Relaxed structures: Rb4I4Cl23F

A second F atom was put on Cl sites at different distances from the first, in F-doped RbICl6. All runs used one cell of 32 atoms, in which the atoms and the lattice relaxed.

RbICl6 (Cm), relaxed in PBEsol:
{"group": "Cm", "cell": {"a": 23.835, "b": 7.854, "c": 13.569, "beta": 122.39}, "sites": [["Cl", "2a", 0.0023, 0.5, 0.7553], ["Cl", "2a", 0.0024, 0, 0.2548], ["Cl", "2a", 0.2476, 0.5, 0.9946], ["Cl", "2a", 0.2477, 0, 0.4953], ["Cl", "2a", 0.2523, 0, 0.0047], ["Cl", "2a", 0.2524, 0.5, 0.5061], ["Cl", "2a", 0.4976, 0, 0.2452], ["Cl", "2a", 0.4977, 0.5, 0.7441], ["Cl", "4b", 0.1246, 0.2798, 0.7416], ["Cl", "4b", 0.125, 0.2203, 0.2421], ["Cl", "4b", 0.1252, 0.2202, 0.5081], ["Cl", "4b", 0.1253, 0.2797, 0.0082], ["Cl", "4b", 0.3744, 0.2797, 0.4916], ["Cl", "4b", 0.3749, 0.2203, 0.992], ["Cl", "4b", 0.375, 0.2203, 0.2579], ["Cl", "4b", 0.3757, 0.2797, 0.7587], ["I", "2a", 0.125, 0.5, 0.8749], ["I", "2a", 0.1251, 0, 0.3751], ["I", "2a", 0.3749, 0, 0.1249], ["I", "2a", 0.375, 0.5, 0.6251], ["Rb", "2a", 0.0007, 0, 0.9999], ["Rb", "2a", 0.2497, 0.5, 0.2501], ["Rb", "2a", 0.2501, 0, 0.7501], ["Rb", "2a", 0.4995, 0, 0.4999]]}

RbICl6 (Cm), relaxed in r2SCAN:
{"group": "Cm", "cell": {"a": 24.11, "b": 7.681, "c": 13.873, "beta": 122.72}, "sites": [["Cl", "2a", 0.003, 0.5, 0.7546], ["Cl", "2a", 0.003, 0, 0.2548], ["Cl", "2a", 0.247, 0.5, 0.9954], ["Cl", "2a", 0.247, 0, 0.4954], ["Cl", "2a", 0.253, 0, 0.0045], ["Cl", "2a", 0.253, 0.5, 0.5044], ["Cl", "2a", 0.497, 0, 0.2455], ["Cl", "2a", 0.497, 0.5, 0.7457], ["Cl", "4b", 0.1244, 0.2732, 0.0046], ["Cl", "4b", 0.1245, 0.2268, 0.5046], ["Cl", "4b", 0.1255, 0.2268, 0.2454], ["Cl", "4b", 0.1255, 0.2732, 0.7454], ["Cl", "4b", 0.3743, 0.2733, 0.7545], ["Cl", "4b", 0.3744, 0.2267, 0.2545], ["Cl", "4b", 0.3756, 0.2267, 0.9955], ["Cl", "4b", 0.3757, 0.2733, 0.4956], ["I", "2a", 0.125, 0.5, 0.875], ["I", "2a", 0.125, 0, 0.375], ["I", "2a", 0.375, 0.5, 0.625], ["I", "2a", 0.375, 0, 0.125], ["Rb", "2a", 0.0001, 0.5, 0.4998], ["Rb", "2a", 0.0003, 0, 0.9997], ["Rb", "2a", 0.2498, 0, 0.75], ["Rb", "2a", 0.2499, 0.5, 0.2501]]}
